Relaxed structures: InGa3As4

In InGa3As4, every As atom was replaced by P or Sb. Each began in the structure of InGa3As4, and the atoms and the lattice relaxed within its symmetry.

InGa3As4 (P-4m2), relaxed in PBEsol (VASP):
{"group": "P-4m2", "cell": {"a": 4.073, "c": 11.571}, "sites": [["As", "2g", 0, 0.5, 0.3796], ["As", "2g", 0, 0.5, 0.8601], ["Ga", "1d", 0, 0, 0.5], ["Ga", "2f", 0.5, 0.5, 0.2592], ["In", "1a", 0, 0, 0]]}

InGa3As4 (P-4m2), relaxed in LAK (VASP):
{"group": "P-4m2", "cell": {"a": 4.155, "c": 11.78}, "sites": [["As", "2g", 0, 0.5, 0.3792], ["As", "2g", 0, 0.5, 0.8607], ["Ga", "1d", 0, 0, 0.5], ["Ga", "2f", 0.5, 0.5, 0.2582], ["In", "1a", 0, 0, 0]]}

InGa3P4 (P-4m2), relaxed in LDA (GPAW):
{"group": "P-4m2", "cell": {"a": 3.905, "c": 11.093}, "sites": [["Ga", "1d", 0, 0, 0.5], ["Ga", "2f", 0.5, 0.5, 0.2587], ["In", "1a", 0, 0, 0], ["P", "2g", 0, 0.5, 0.3794], ["P", "2g", 0, 0.5, 0.861]]}

InGa3P4 (P-4m2), relaxed in LAK (VASP):
{"group": "P-4m2", "cell": {"a": 3.971, "c": 11.324}, "sites": [["Ga", "1d", 0, 0, 0.5], ["Ga", "2f", 0.5, 0.5, 0.2604], ["In", "1a", 0, 0, 0], ["P", "2g", 0, 0.5, 0.3803], ["P", "2g", 0, 0.5, 0.8589]]}

InGa3Sb4 (P-4m2), relaxed in LDA (GPAW):
{"group": "P-4m2", "cell": {"a": 4.348, "c": 12.291}, "sites": [["Ga", "1d", 0, 0, 0.5], ["Ga", "2f", 0.5, 0.5, 0.2578], ["In", "1a", 0, 0, 0], ["Sb", "2g", 0, 0.5, 0.3789], ["Sb", "2g", 0, 0.5, 0.8624]]}

InGa3Sb4 (P-4m2), relaxed in LAK (VASP):
{"group": "P-4m2", "cell": {"a": 4.504, "c": 12.759}, "sites": [["Ga", "1d", 0, 0, 0.5], ["Ga", "2f", 0.5, 0.5, 0.2576], ["In", "1a", 0, 0, 0], ["Sb", "2g", 0, 0.5, 0.3789], ["Sb", "2g", 0, 0.5, 0.8624]]}

InGa3P4 (P-4m2), held on the lattice of InGa3As4, relaxed in PBEsol (VASP):
{"group": "P-4m2", "cell": {"a": 4.073, "c": 11.571}, "sites": [["Ga", "1d", 0, 0, 0.5], ["Ga", "2f", 0.5, 0.5, 0.2593], ["In", "1a", 0, 0, 0], ["P", "2g", 0, 0.5, 0.3797], ["P", "2g", 0, 0.5, 0.86]]}

InGa3P4 (P-4m2), held on the lattice of InGa3As4, relaxed in LDA (GPAW):
{"group": "P-4m2", "cell": {"a": 4.046, "c": 11.479}, "sites": [["Ga", "1d", 0, 0, 0.5], ["Ga", "2f", 0.5, 0.5, 0.2584], ["In", "1a", 0, 0, 0], ["P", "2g", 0, 0.5, 0.3792], ["P", "2g", 0, 0.5, 0.8615]]}

InGa3P4 (P-4m2), held on the lattice of InGa3As4, relaxed in LAK (VASP):
{"group": "P-4m2", "cell": {"a": 4.156, "c": 11.775}, "sites": [["Ga", "1d", 0, 0, 0.5], ["Ga", "2f", 0.5, 0.5, 0.2583], ["In", "1a", 0, 0, 0], ["P", "2g", 0, 0.5, 0.3793], ["P", "2g", 0, 0.5, 0.8607]]}
